Relaxed structures: NbOSe

In a sheet of NbOSe, every Se atom was replaced by S or Te. Each began in the structure of NbOSe, and the atoms and the in-plane lattice relaxed within its symmetry.

A sheet of NbOS, relaxed in PBEsol (VASP):
3
Lattice="3.1201 0 0 -1.5601 2.7021 0 0 0 15.7504" pbc="T T F"
O 0 1.801 6.489
Nb 0 0 7.534
S 0 1.801 9.196

A sheet of NbOTe, relaxed in PBEsol (VASP):
3
Lattice="3.2839 0 0 -1.642 2.844 0 0 0 15.9305" pbc="T T F"
O 0 1.896 6.541
Nb 0 0 7.438
Te 0 1.896 9.483

A sheet of NbOTe, held on the lattice of NbOSe, relaxed in PBEsol (VASP):
3
Lattice="3.1825 0 0 -1.5912 2.7561 0 0 0 15.8236" pbc="T T F"
O 0 1.837 6.446
Nb 0 0 7.396
Te 0 1.837 9.487
